Triclinic Na6CoSi2O8 from first principles

The starting structure is that of K6CuSi2O8 (P-1), with Cu replaced by Co, and K replaced by Na.

VASP relaxed the atoms and the lattice in PBE+U, with PBE PAW potentials (O, Na_pv, Si, Co), a 520 eV cutoff, Gaussian smearing of 0.05 eV, U = 3.32 eV on Co d and 4×4×3 k-points along the computed cell's own vectors. r2SCAN was run once at that geometry, with no U, from the same starting spins. The spins are collinear and spin–orbit coupling is left out, so no moment has an orbital part. An atom's moment is the part within a sphere round it, so the atoms' moments needn't add up to the cell's. In a test, such moments on V to Ni lay typically 0.2 to 0.4 μB from measured ordered moments.

Computing times, on virtual CPUs of a shared server
Method | k-points | Work | Runs | Total CPU time
PBE+U (VASP) | 4×4×3 | 1 cell of 17 atoms, relaxed | 6 | 60 min
r2SCAN (VASP) | 4×4×3 | 1 cell of 17 atoms, fixed geometry | 1 | 35 min
A total includes any relaxation, mostly from another method's geometry, and further runs for band edges, spin states, other properties or references, whose cells and meshes can differ.

The PBE+U formation energy is against the pure elements, each relaxed by the same method but with no U on Co. It includes the fitted corrections of Wang et al. (2021) that the Materials Project uses: −0.687 eV for each O and −1.638 eV for each Co. In a test on known compounds, such values lay typically 0.05 eV per atom from measured enthalpies, and over 0.18 in one case of ten. It doesn't show whether the crystal is stable against other compounds.

The crystal is triclinic, P-1 (No. 2), with a = 5.744 Å, b = 6.016 Å, c = 7.112 Å, α = 81.0°, β = 87.2°, γ = 71.9°. These and the sites are of the conventional cell, and the computed one has 17 atoms.

Element | Site | Position | Spin moment in PBE+U (μB) | Spin moment in r2SCAN (μB)
O | 2i | 0.4523, 0.2482, 0.1274 | 0.00 | 0.00
O | 2i | 0.1755, 0.9581, 0.2522 | 0.00 | 0.00
O | 2i | 0.0336, 0.5654, 0.7683 | 0.07 | 0.08
O | 2i | 0.2903, 0.2275, 0.4907 | 0.06 | 0.08
Na | 2i | 0.3750, 0.2082, 0.8146 | 0.00 | 0.00
Na | 2i | 0.2049, 0.6806, 0.0363 | 0.00 | 0.00
Na | 2i | 0.7240, 0.1649, 0.4041 | 0.00 | 0.00
Si | 2i | 0.2282, 0.2071, 0.2655 | 0.00 | 0.00
Co | 1g | 0, 1/2, 1/2 | 2.66 | 2.62

Net spin moment of the 17-atom cell: PBE+U gives 3.00 μB, r2SCAN gives 3.00 μB
Formation energy: PBE+U gives −2.337 eV/atom
Volume: PBE+U gives 13.58 Å³ per atom

In PBE+U the state given has parallel spins, and a gap at the computed k-points. Its spins started with sizes of 4 μB on Co. The crystal was relaxed from a start with parallel spins. No other order was tried, so the true one is left open. The relaxation kept the symmetry of the atoms and their starting spins. Any distortions of under 0.02 Å were then averaged out.